Relaxed structures: PbCaTi2O6

In PbCaTi2O6, every Ca atom was replaced by Sr or Sn. Each began in the structure of PbCaTi2O6, and the atoms and the lattice relaxed within its symmetry.

PbSrTi2O6 (P4/mmm), unstable to distortion according to a learned potential, relaxed in r2SCAN (VASP):
{"group": "P4/mmm", "cell": {"a": 5.552, "c": 3.929}, "sites": [["O", "2e", 0, 0.5, 0.5], ["O", "4j", 0.2527, 0.2527, 0], ["Pb", "1b", 0, 0, 0.5], ["Sr", "1d", 0.5, 0.5, 0.5], ["Ti", "2f", 0, 0.5, 0]]}

PbSrTi2O6 (P4/mmm), unstable to distortion according to a learned potential, relaxed in PBE (GPAW):
{"group": "P4/mmm", "cell": {"a": 5.593, "c": 3.958}, "sites": [["O", "2e", 0, 0.5, 0.5], ["O", "4j", 0.2529, 0.2529, 0], ["Pb", "1b", 0, 0, 0.5], ["Sr", "1d", 0.5, 0.5, 0.5], ["Ti", "2f", 0, 0.5, 0]]}

PbSnTi2O6 (P4/mmm), unstable to distortion according to a learned potential, relaxed in r2SCAN (VASP):
{"group": "P4/mmm", "cell": {"a": 5.558, "c": 3.929}, "sites": [["O", "2e", 0, 0.5, 0.5], ["O", "4j", 0.251, 0.251, 0], ["Pb", "1b", 0, 0, 0.5], ["Sn", "1d", 0.5, 0.5, 0.5], ["Ti", "2f", 0, 0.5, 0]]}

PbSnTi2O6 (P4/mmm), unstable to distortion according to a learned potential, relaxed in PBE (GPAW):
{"group": "P4/mmm", "cell": {"a": 5.598, "c": 3.957}, "sites": [["O", "2e", 0, 0.5, 0.5], ["O", "4j", 0.2511, 0.2511, 0], ["Pb", "1b", 0, 0, 0.5], ["Sn", "1d", 0.5, 0.5, 0.5], ["Ti", "2f", 0, 0.5, 0]]}

PbSrTi2O6 (P4/mmm), held on the lattice of PbCaTi2O6, relaxed in r2SCAN (VASP):
{"group": "P4/mmm", "cell": {"a": 5.517, "c": 3.897}, "sites": [["O", "2e", 0, 0.5, 0.5], ["O", "4j", 0.2528, 0.2528, 0], ["Pb", "1b", 0, 0, 0.5], ["Sr", "1d", 0.5, 0.5, 0.5], ["Ti", "2f", 0, 0.5, 0]]}

PbSrTi2O6 (P4/mmm), held on the lattice of PbCaTi2O6, relaxed in PBE (GPAW):
{"group": "P4/mmm", "cell": {"a": 5.559, "c": 3.927}, "sites": [["O", "2e", 0, 0.5, 0.5], ["O", "4j", 0.2529, 0.2529, 0], ["Pb", "1b", 0, 0, 0.5], ["Sr", "1d", 0.5, 0.5, 0.5], ["Ti", "2f", 0, 0.5, 0]]}

PbSrTi2O6 (P4/mmm), held on the lattice of PbCaTi2O6, relaxed in PBEsol (VASP):
{"group": "P4/mmm", "cell": {"a": 5.494, "c": 3.881}, "sites": [["O", "2e", 0, 0.5, 0.5], ["O", "4j", 0.2529, 0.2529, 0], ["Pb", "1b", 0, 0, 0.5], ["Sr", "1d", 0.5, 0.5, 0.5], ["Ti", "2f", 0, 0.5, 0]]}
